Relaxed structures: Ag4SbSe4

Films of Ag4SbSe4 with (110) faces were cut to different thicknesses. Each has the bulk's composition, and bare surfaces. Indices refer to the conventional cell of the ordered crystal (C2/m). The in-plane lattice was held at the bulk's, and all atoms relaxed.

The (110) surface of Ag4SbSe4 (C2/m), 7.4 Å film, relaxed in PBEsol:
18
Lattice="6.7825 0.0003 0 -0.6826 8.3099 0 0 0 19.7855" pbc="T T F"
Se 5.188 3.487 6.485
Se 1.736 0.88 6.845
Sb 6.059 1.251 7.512
Ag 3.241 2.61 8.131
Ag 6.189 5.031 8.136
Ag 0.674 7.569 8.815
Se 2.732 5.026 9.286
Ag 4.647 7.088 9.576
Se 3.461 0.5 9.818
Se -0.127 2.032 9.968
Ag 4.787 3.754 10.21
Se -0.08 5.816 10.5
Ag 1.978 3.272 10.971
Ag 3.245 5.811 11.649
Ag -0.589 8.231 11.654
Sb 4.058 1.281 12.274
Se 1.598 1.652 12.941
Se 4.246 7.354 13.3

The (110) surface of Ag4SbSe4 (C2/m), 11.0 Å film, relaxed in PBEsol:
27
Lattice="6.7825 0.0003 0 -0.6826 8.3099 0 0 0 23.4678" pbc="T T F"
Se 4.49 2.561 6.289
Se 1.157 0.903 6.508
Sb 5.551 0.537 7.463
Ag 2.467 2.516 7.991
Ag 4.842 4.125 8.206
Ag 1.41 8.082 8.56
Se -0.329 5.995 8.874
Ag 0.477 3.744 9.711
Se 6.43 1.358 9.827
Se 3.051 3.635 10.276
Ag 4.265 6.019 10.305
Se 2.453 7.754 10.802
Ag -0.059 7.043 11.258
Sb 4.484 1.688 11.734
Ag 1.562 4.642 12.21
Se 5.832 3.931 12.666
Ag 4.02 5.666 13.163
Se 5.233 8.05 13.192
Se 2.537 2.018 13.641
Ag 1.025 7.941 13.757
Se 1.831 5.691 14.594
Ag 0.092 3.603 14.908
Ag 3.443 7.56 15.262
Ag 6.5 0.86 15.477
Sb 3.417 2.839 16.005
Se 1.028 2.472 16.96
Se 4.478 0.814 17.179

The (110) surface of Ag4SbSe4 (C2/m), 14.7 Å film, relaxed in PBEsol:
36
Lattice="6.7825 0.0003 0 -0.6826 8.3099 0 0 0 27.1502" pbc="T T F"
Se 4.525 3.28 6.285
Se 1.263 2.043 6.57
Sb 5.757 1.382 7.545
Ag 5.211 4.994 7.879
Ag 2.413 0.591 8.208
Ag 2.761 3.417 8.228
Se -0.064 6.777 8.749
Ag 0.556 4.543 9.735
Se 6.573 2.073 10.045
Se 2.837 7.973 10.2
Ag 4.788 6.148 10.386
Se 3.156 4.014 10.696
Ag 0.45 7.855 11.202
Sb 4.468 1.653 11.7
Ag 1.097 3.387 12.242
Se 5.174 7.706 12.822
Ag 4.355 5.245 13.001
Se 2.039 0.955 13.325
Se 5.779 3.264 13.825
Ag 2.78 7.284 14.149
Se 1.961 4.823 14.329
Ag -0.062 0.832 14.908
Sb 3.35 2.566 15.45
Ag -0.098 4.674 15.948
Se 4.662 0.205 16.454
Ag 2.347 6.381 16.765
Se 4.299 4.557 16.95
Se 1.245 2.146 17.105
Ag -0.203 7.986 17.415
Se 0.417 5.752 18.401
Ag 5.057 0.803 18.922
Ag 5.405 3.628 18.942
Ag 1.924 7.536 19.272
Sb 2.061 2.837 19.605
Se 6.555 2.176 20.58
Se 3.293 0.94 20.865
